Relaxed structures: AlCu

The outermost plane of Al on both faces of a (100) film of AlCu was replaced by Ti, Ni or Pt. The film has 18 atoms in its cell. They relaxed, at the in-plane lattice that an earlier step gave it.

A (100) film of AlCu, about 9 Å thick, relaxed in PBEsol:
18
Lattice="4.0556 0 0 0 6.8334 0 0 0 20.6702" pbc="T T F"
Cu 0 2.263 6.665
Al 2.028 0.93 6.801
Al 0 4.645 7.109
Cu 2.028 3.298 7.686
Cu 0 0.096 7.895
Al 2.028 5.523 8.736
Al 0 2.578 9.153
Cu 2.028 1.109 9.366
Al 0 0.005 10.335
Cu 2.028 3.422 10.335
Cu 2.028 5.735 11.304
Al 0 4.266 11.518
Al 2.028 1.322 11.935
Cu 0 6.748 12.775
Cu 2.028 3.546 12.984
Al 0 2.199 13.561
Al 2.028 5.915 13.869
Cu 0 4.581 14.005

A (100) film of AlCu, about 9 Å thick, relaxed in r2SCAN:
18
Lattice="4.0556 0 0 0 6.8334 0 0 0 20.6702" pbc="T T F"
Cu 0 2.269 6.647
Al 2.028 0.946 6.819
Al 0 4.642 7.13
Cu 2.028 3.311 7.684
Cu 0 0.097 7.887
Al 2.028 5.539 8.718
Al 0 2.569 9.143
Cu 2.028 1.111 9.381
Al 0 0.005 10.335
Cu 2.028 3.422 10.335
Cu 2.028 5.734 11.289
Al 0 4.275 11.527
Al 2.028 1.305 11.952
Cu 0 6.747 12.783
Cu 2.028 3.534 12.987
Al 0 2.202 13.54
Al 2.028 5.898 13.852
Cu 0 4.575 14.023

A (100) film of AlCu, about 9 Å thick, with Ti for the outermost Al, relaxed in PBEsol:
18
Lattice="4.0556 0 0 0 6.8334 0 0 0 20.3404" pbc="T T F"
Ti 2.028 0.697 6.449
Cu 0 2.211 6.51
Al 0 4.658 6.826
Cu 2.028 3.247 7.487
Cu 0 0.069 7.786
Al 2.028 5.467 8.639
Al 0 2.632 8.939
Cu 2.028 1.11 9.083
Al 0 0.005 10.17
Cu 2.028 3.422 10.17
Cu 2.028 5.734 11.257
Al 0 4.213 11.401
Al 2.028 1.377 11.702
Cu 0 6.776 12.554
Cu 2.028 3.597 12.854
Al 0 2.186 13.515
Cu 0 4.633 13.831
Ti 2.028 6.147 13.892

A (100) film of AlCu, about 9 Å thick, with Ti for the outermost Al, relaxed in r2SCAN:
18
Lattice="4.0556 0 0 0 6.8334 0 0 0 20.3404" pbc="T T F"
Ti 2.028 0.754 6.431
Cu 0 2.238 6.481
Al 0 4.655 6.864
Cu 2.028 3.262 7.493
Cu 0 0.071 7.774
Al 2.028 5.479 8.636
Al 0 2.614 8.927
Cu 2.028 1.107 9.095
Al 0 0.005 10.17
Cu 2.028 3.422 10.17
Cu 2.028 5.737 11.246
Al 0 4.23 11.413
Al 2.028 1.365 11.704
Cu 0 6.773 12.567
Cu 2.028 3.582 12.847
Al 0 2.19 13.476
Cu 0 4.606 13.859
Ti 2.028 6.09 13.909

A (100) film of AlCu, about 9 Å thick, with Ni for the outermost Al, relaxed in PBEsol:
18
Lattice="4.0556 0 0 0 6.8334 0 0 0 20.3404" pbc="T T F"
Cu 0 2.148 6.558
Ni 2.028 0.814 6.81
Al 0 4.603 6.851
Cu 2.028 3.203 7.511
Cu 0 0.012 7.772
Al 2.028 5.506 8.519
Al 0 2.579 8.987
Cu 2.028 1.105 9.229
Al 0 0.005 10.17
Cu 2.028 3.422 10.17
Cu 2.028 5.739 11.111
Al 0 4.265 11.354
Al 2.028 1.338 11.821
Cu 0 6.832 12.568
Cu 2.028 3.642 12.83
Al 0 2.241 13.49
Ni 2.028 6.03 13.531
Cu 0 4.696 13.783

A (100) film of AlCu, about 9 Å thick, with Ni for the outermost Al, relaxed in r2SCAN:
18
Lattice="4.0556 0 0 0 6.8334 0 0 0 20.3404" pbc="T T F"
Cu 0 2.165 6.537
Ni 2.028 0.825 6.793
Al 0 4.617 6.853
Cu 2.028 3.218 7.502
Cu 0 0.025 7.768
Al 2.028 5.516 8.515
Al 0 2.581 8.972
Cu 2.028 1.108 9.225
Al 0 0.005 10.17
Cu 2.028 3.422 10.17
Cu 2.028 5.736 11.115
Al 0 4.263 11.368
Al 2.028 1.328 11.826
Cu 0 6.819 12.572
Cu 2.028 3.627 12.838
Al 0 2.228 13.488
Ni 2.028 6.019 13.548
Cu 0 4.68 13.803

A (100) film of AlCu, about 9 Å thick, with Pt for the outermost Al, relaxed in PBEsol:
18
Lattice="4.0556 0 0 0 6.8334 0 0 0 20.3404" pbc="T T F"
Al 0 4.599 6.483
Pt 2.028 5.99 6.556
Cu 0 2.077 6.68
Cu 2.028 3.359 7.444
Cu 0 0.013 7.838
Cu 2.028 1.198 8.774
Al 2.028 5.467 8.907
Al 0 2.704 8.989
Al 0 0.005 10.17
Cu 2.028 3.422 10.17
Al 2.028 1.377 11.433
Al 0 4.14 11.352
Cu 2.028 5.646 11.567
Cu 0 6.831 12.503
Cu 2.028 3.485 12.896
Cu 0 4.767 13.66
Pt 2.028 0.855 13.784
Al 0 2.246 13.857

A (100) film of AlCu, about 9 Å thick, with Pt for the outermost Al, relaxed in r2SCAN:
18
Lattice="4.0556 0 0 0 6.8334 0 0 0 20.3404" pbc="T T F"
Al 0 4.581 6.448
Pt 2.028 5.948 6.544
Cu 0 2.079 6.666
Cu 2.028 3.34 7.458
Cu 0 0.017 7.823
Cu 2.028 1.177 8.801
Al 2.028 5.466 8.9
Al 0 2.668 9.003
Al 0 0.005 10.17
Cu 2.028 3.422 10.17
Al 0 4.176 11.338
Al 2.028 1.378 11.44
Cu 2.028 5.667 11.54
Cu 0 6.828 12.518
Cu 2.028 3.504 12.883
Cu 0 4.766 13.674
Pt 2.028 0.896 13.797
Al 0 2.263 13.893
